Relaxed structures: Cd4SSeTe2

In Cd4SSeTe2, a fraction x of the Cd atoms was replaced by Zn. Every composition used one cell of 8 atoms with 4 of these sites, and the atoms and the lattice relaxed.

Zn4SSeTe2 (Amm2), relaxed in PBEsol (VASP):
{"group": "Amm2", "cell": {"a": 4.101, "b": 8.203, "c": 11.529}, "sites": [["S", "2a", 0, 0, 0.7494], ["Se", "2a", 0, 0, 0.2525], ["Te", "4e", 0.5, 0.2498, 0.5007], ["Zn", "2b", 0.5, 0, 0.1359], ["Zn", "2b", 0.5, 0, 0.6404], ["Zn", "4d", 0, 0.2406, 0.8632]]}
